Monoclinic Ta2NbS4 from first principles

Ta2NbS4 was modelled from Nb3Te4 (P63/m) by replacing 66.7% of the Nb by Ta in an ordered pattern, then replacing Te by S.

How was it computed?
VASP relaxed the cell in r2SCAN, with PBE PAW potentials (S, Nb_sv, Ta_pv), a 450 eV cutoff, Gaussian smearing of 0.1 eV. A copy was also relaxed with PBEsol (GPAW).

Computing times, on virtual CPUs of a shared Intel Xeon server
Method | k-points | One run
r2SCAN (VASP) | 3×3×8 | not given
PBEsol (GPAW) | 3×3×8 | 2.2 min on 4 CPUs
One run is the wall time to compute the 14-atom cell from scratch, at fixed geometry with those k-points, plus any analysis of its bands, orbitals and charges, which differs between methods.

The formation energy's elemental references include the S8 molecule. The density of states is a broadened average over interpolated bands, and can be 20% or more from the value at the Fermi level itself.

Where are the atoms?
data_Ta2NbS4
_symmetry_space_group_name_H-M 'Pm'
_symmetry_Int_Tables_number 6
_cell_length_a 9.661
_cell_length_b 3.345
_cell_length_c 9.662
_cell_angle_alpha 90
_cell_angle_beta 119.94
_cell_angle_gamma 90
loop_
_atom_site_label
_atom_site_fract_x
_atom_site_fract_y
_atom_site_fract_z
Ta1 0.6244 0 0.109
Nb1 0.3747 0.5 0.8911
Ta2 0.109 0.5 0.4839
Nb2 0.8902 0 0.5157
Ta3 0.4854 0 0.3744
Ta4 0.5132 0.5 0.6252
S1 0.3328 0 0.6659
S2 0.6662 0.5 0.3323
S3 0.9403 0 0.2852
S4 0.0619 0.5 0.7131
S5 0.2861 0.5 0.3464
S6 0.712 0 0.6536
S7 0.349 0 0.064
S8 0.6547 0.5 0.9402

What is known of its stability?
At 0 K, the machine-learned potential PET-MAD-S 1.6 finds no imaginary vibration in a supercell of 56 atoms.

What does the calculation predict?
Property | Method and value
Formation energy (eV/atom) | r2SCAN gives −1.200, PBEsol gives −1.175
Volume per atom (Å³) | r2SCAN gives 19.33, PBEsol gives 18.68
Density of states within 0.4 eV of E_F (states/eV per atom) | r2SCAN gives 0.39, PBEsol gives 0.39

It has no band gap in r2SCAN, and the states at the Fermi level are mainly Ta d and Nb d.